Relaxed structures: GaBNAs

In GaBNAs, every Ga atom was replaced by Al or In. Each began in the structure of GaBNAs, and the atoms and the lattice relaxed within its symmetry.

GaBNAs (P3m1), unstable to distortion according to a learned potential, relaxed in rev-vdW-DF2 (VASP):
{"group": "P3m1", "cell": {"a": 3.178, "c": 19.695}, "sites": [["As", "1b", "1/3", "2/3", 0.5771], ["As", "1b", "1/3", "2/3", 0.9375], ["As", "1c", "2/3", "1/3", 0.7042], ["B", "1a", 0, 0, 0.4453], ["B", "1a", 0, 0, 0.5376], ["B", "1a", 0, 0, 0.7424], ["Ga", "1a", 0, 0, 0.1086], ["Ga", "1a", 0, 0, 0.2862], ["Ga", "1a", 0, 0, 0.847], ["N", "1b", "1/3", "2/3", 0.2796], ["N", "1c", "2/3", "1/3", 0.1045], ["N", "1c", "2/3", "1/3", 0.4299]]}

AlBNAs (P3m1), unstable to distortion according to a learned potential, relaxed in rev-vdW-DF2 (VASP):
{"group": "P3m1", "cell": {"a": 3.137, "c": 19.672}, "sites": [["Al", "1a", 0, 0, 0.1063], ["Al", "1a", 0, 0, 0.2874], ["Al", "1a", 0, 0, 0.8491], ["As", "1b", "1/3", "2/3", 0.5768], ["As", "1b", "1/3", "2/3", 0.9393], ["As", "1c", "2/3", "1/3", 0.7042], ["B", "1a", 0, 0, 0.4437], ["B", "1a", 0, 0, 0.5362], ["B", "1a", 0, 0, 0.7433], ["N", "1b", "1/3", "2/3", 0.2817], ["N", "1c", "2/3", "1/3", 0.1035], ["N", "1c", "2/3", "1/3", 0.4283]]}

InBNAs (P3m1), unstable to distortion according to a learned potential, relaxed in rev-vdW-DF2 (VASP) (doubtful: the cell's symmetry or starting geometry may have kept it from a lower structure):
{"group": "P3m1", "cell": {"a": 3.255, "c": 18.41}, "sites": [["As", "1b", "1/3", "2/3", 0.5651], ["As", "1b", "1/3", "2/3", 0.997], ["As", "1c", "2/3", "1/3", 0.7053], ["B", "1a", 0, 0, 0.435], ["B", "1a", 0, 0, 0.5259], ["B", "1a", 0, 0, 0.7403], ["In", "1a", 0, 0, 0.1471], ["In", "1a", 0, 0, 0.3032], ["In", "1a", 0, 0, 0.8695], ["N", "1b", "1/3", "2/3", 0.2339], ["N", "1c", "2/3", "1/3", 0.0788], ["N", "1c", "2/3", "1/3", 0.3988]]}

InBNAs (P3m1), held on the lattice of GaBNAs, relaxed in rev-vdW-DF2 (VASP):
{"group": "P3m1", "cell": {"a": 3.178, "c": 19.688}, "sites": [["As", "1b", "1/3", "2/3", 0.5685], ["As", "1b", "1/3", "2/3", 0.9891], ["As", "1c", "2/3", "1/3", 0.697], ["B", "1a", 0, 0, 0.4431], ["B", "1a", 0, 0, 0.5295], ["B", "1a", 0, 0, 0.729], ["In", "1a", 0, 0, 0.1662], ["In", "1a", 0, 0, 0.3171], ["In", "1a", 0, 0, 0.85], ["N", "1b", "1/3", "2/3", 0.2596], ["N", "1c", "2/3", "1/3", 0.0364], ["N", "1c", "2/3", "1/3", 0.4145]]}
